Relaxed structures: Al2SiO5

Shear strain was applied to Al2SiO5 between [100] and [001]. The strain is the decrease of the right angle between them, in hundredths of a radian. Only the atoms relaxed in the strained cells.

Al2SiO5 (Pnnm), relaxed in r2SCAN (VASP):
{"group": "Pnnm", "cell": {"a": 7.783, "b": 7.892, "c": 5.558}, "sites": [["Al", "4e", 0, 0, 0.242], ["Al", "4g", 0.1299, 0.3615, 0], ["O", "4g", 0.0752, 0.1377, 0.5], ["O", "4g", 0.0773, 0.1374, 0], ["O", "4g", 0.1027, 0.5999, 0], ["O", "8h", 0.2295, 0.8671, 0.2398], ["Si", "4g", 0.246, 0.7487, 0]]}

Al2SiO5 (Pnnm), +1.8% shear strain between [100] and [001], relaxed in r2SCAN (VASP):
{"group": "P2_1/c", "cell": {"a": 5.559, "b": 7.892, "c": 9.483, "beta": 124.85}, "sites": [["Al", "4e", 0.1316, 0.1385, 0.6299], ["Al", "4e", 0.2422, 0.0003, 0.0002], ["O", "4e", 0.0106, 0.1335, 0.7709], ["O", "4e", 0.0765, 0.1373, 0.0774], ["O", "4e", 0.1064, 0.5999, 0.1027], ["O", "4e", 0.4247, 0.6376, 0.4247], ["O", "4e", 0.47, 0.6325, 0.73], ["Si", "4e", 0.2465, 0.7487, 0.246]]}

Al2SiO5 (Pnnm), +1.8% shear strain between [100] and [001], relaxed in PBEsol (VASP):
{"group": "P2_1/c", "cell": {"a": 5.584, "b": 7.918, "c": 9.509, "beta": 124.92}, "sites": [["Al", "4e", 0.132, 0.1385, 0.6302], ["Al", "4e", 0.2424, 0.0003, 0.0002], ["O", "4e", 0.0115, 0.1326, 0.7715], ["O", "4e", 0.0757, 0.1377, 0.0766], ["O", "4e", 0.1059, 0.5992, 0.1025], ["O", "4e", 0.425, 0.6381, 0.425], ["O", "4e", 0.4697, 0.6316, 0.7295], ["Si", "4e", 0.2455, 0.7493, 0.2452]]}

Al2SiO5 (Pnnm), +3.6% shear strain between [100] and [001], relaxed in r2SCAN (VASP):
{"group": "P2_1/c", "cell": {"a": 5.559, "b": 7.892, "c": 9.402, "beta": 124.16}, "sites": [["Al", "4e", 0.1333, 0.1385, 0.6298], ["Al", "4e", 0.2423, 0.0006, 0.0003], ["O", "4e", 0.0108, 0.1339, 0.7714], ["O", "4e", 0.0758, 0.1373, 0.0775], ["O", "4e", 0.1097, 0.5999, 0.1025], ["O", "4e", 0.4246, 0.6376, 0.4247], ["O", "4e", 0.4705, 0.632, 0.7305], ["Si", "4e", 0.2468, 0.7487, 0.246]]}

Al2SiO5 (Pnnm), +3.6% shear strain between [100] and [001], relaxed in PBEsol (VASP):
{"group": "P2_1/c", "cell": {"a": 5.585, "b": 7.918, "c": 9.428, "beta": 124.23}, "sites": [["Al", "4e", 0.1338, 0.1385, 0.6301], ["Al", "4e", 0.2426, 0.0006, 0.0004], ["O", "4e", 0.0118, 0.1331, 0.772], ["O", "4e", 0.0749, 0.1377, 0.0767], ["O", "4e", 0.1097, 0.5992, 0.1023], ["O", "4e", 0.4249, 0.638, 0.4249], ["O", "4e", 0.4703, 0.6311, 0.73], ["Si", "4e", 0.2459, 0.7493, 0.2451]]}

Al2SiO5 (Pnnm), +5.4% shear strain between [100] and [001], relaxed in r2SCAN (VASP):
{"group": "P2_1/c", "cell": {"a": 5.56, "b": 7.892, "c": 9.32, "beta": 123.47}, "sites": [["Al", "4e", 0.135, 0.1384, 0.6297], ["Al", "4e", 0.2425, 0.0009, 0.0005], ["O", "4e", 0.0109, 0.1344, 0.7718], ["O", "4e", 0.0751, 0.1373, 0.0777], ["O", "4e", 0.113, 0.5999, 0.1022], ["O", "4e", 0.4245, 0.6375, 0.4246], ["O", "4e", 0.4711, 0.6315, 0.731], ["Si", "4e", 0.2472, 0.7486, 0.2459]]}

Al2SiO5 (Pnnm), +5.4% shear strain between [100] and [001], relaxed in PBEsol (VASP):
{"group": "P2_1/c", "cell": {"a": 5.586, "b": 7.918, "c": 9.346, "beta": 123.55}, "sites": [["Al", "4e", 0.1355, 0.1384, 0.63], ["Al", "4e", 0.2428, 0.0009, 0.0007], ["O", "4e", 0.012, 0.1336, 0.7724], ["O", "4e", 0.0742, 0.1377, 0.077], ["O", "4e", 0.1132, 0.5992, 0.102], ["O", "4e", 0.4248, 0.638, 0.4248], ["O", "4e", 0.4708, 0.6306, 0.7306], ["Si", "4e", 0.2462, 0.7492, 0.2451]]}
